Relaxed structures: Mn2Ni5Si

In Mn2Ni5Si, every Ni atom was replaced by Co or Pd. Each began in the structure of Mn2Ni5Si, and the atoms and the lattice relaxed within its symmetry.

Mn2Co5Si (Pbam), spin-polarized, relaxed in PBEsol (VASP) (doubtful: it relaxed to a cell whose proportions differ from the given one's by over 8%):
{"group": "Pbam", "cell": {"a": 4.824, "b": 9.561, "c": 3.616}, "sites": [["Co", "2b", 0, 0, 0.5], ["Co", "4g", 0.1987, 0.3876, 0], ["Co", "4h", 0.0592, 0.7492, 0.5], ["Mn", "4g", 0.1941, 0.1376, 0], ["Si", "2d", 0, 0.5, 0.5]]}

Mn2Pd5Si (Pbam), spin-polarized, not the ground state, relaxed in PBEsol (VASP):
{"group": "Pbam", "cell": {"a": 5.367, "b": 10.426, "c": 4.03}, "sites": [["Mn", "4g", 0.1735, 0.1415, 0], ["Pd", "2b", 0, 0, 0.5], ["Pd", "4g", 0.1827, 0.397, 0], ["Pd", "4h", 0.0747, 0.7359, 0.5], ["Si", "2d", 0, 0.5, 0.5]]}

Mn2Pd5Si (Pbam), held on the lattice of Mn2Ni5Si, spin-polarized, relaxed in r2SCAN (VASP):
{"group": "Pbam", "cell": {"a": 4.969, "b": 9.822, "c": 3.71}, "sites": [["Mn", "4g", 0.1848, 0.1379, 0], ["Pd", "2b", 0, 0, 0.5], ["Pd", "4g", 0.1891, 0.3934, 0], ["Pd", "4h", 0.0703, 0.7393, 0.5], ["Si", "2d", 0, 0.5, 0.5]]}

Mn2Pd5Si (Pbam), held on the lattice of Mn2Ni5Si, spin-polarized, relaxed in PBEsol (VASP):
{"group": "Pbam", "cell": {"a": 4.949, "b": 9.812, "c": 3.632}, "sites": [["Mn", "4g", 0.192, 0.1366, 0], ["Pd", "2b", 0, 0, 0.5], ["Pd", "4g", 0.1935, 0.392, 0], ["Pd", "4h", 0.063, 0.7414, 0.5], ["Si", "2d", 0, 0.5, 0.5]]}
